Crystal record: Sc2ZnO4 (R3m)

The starting structure is that of InGaZnO4 (R3m), with Ga replaced by Sc and In replaced by Sc.

We optimised the atoms and lattice with plane-wave PBE in VASP, keeping the symmetry. For comparison we relaxed it with the machine-learned potential MACE-MPA-0.

Computing times, on virtual CPUs of a shared server
Method | k-points | One run
PBE (VASP) | 8×8×8 | 2.6 min on 1 CPU
TPSS (VASP) | 8×8×8 | 5.1 min on 4 CPUs
MACE-MPA-0 | n/a | under 1 s on 1 CPU
One run is the wall time to compute the 7-atom cell from scratch, at fixed geometry with those k-points, plus any analysis of its bands, orbitals and charges, which differs between methods.

In PBE, the conduction edge lies off the points of symmetry and was only roughly located, which at times puts the electron mass 10% or more off.

The crystal is trigonal (R3m). Its primitive cell in extended XYZ format, in Å:
7
Lattice="1.6999 -2.9443 0 3.3997 0 0 -1.6999 0.9814 8.8188" pbc="T T T"
O 0 0 7.892
O 3.4 -1.963 1.032
O 0 0 3.133
O 3.4 -1.963 5.299
Sc 3.4 -1.963 3.144
Sc 0 0 0.047
Zn 0 0 5.908

Zn has 4 O at 1.98 to 2.06 Å.

Band gap (eV): PBE gives 2.80
Formation energy (eV/atom): PBE gives −2.853, MACE-MPA-0 gives −2.993
Volume per atom (Å³): PBE gives 12.61, MACE-MPA-0 gives 12.60
Bulk modulus (GPa): MACE-MPA-0 gives 147
Harmonic-mean electron mass (m_e): PBE gives 0.826
Harmonic-mean hole mass (m_e): PBE gives 1.03

In PBE the gap is indirect; the valence edge is mainly O p; the conduction edge is mainly Sc d.

At 0 K, MACE-MPA-0 finds no imaginary vibration in a supercell of 28 atoms.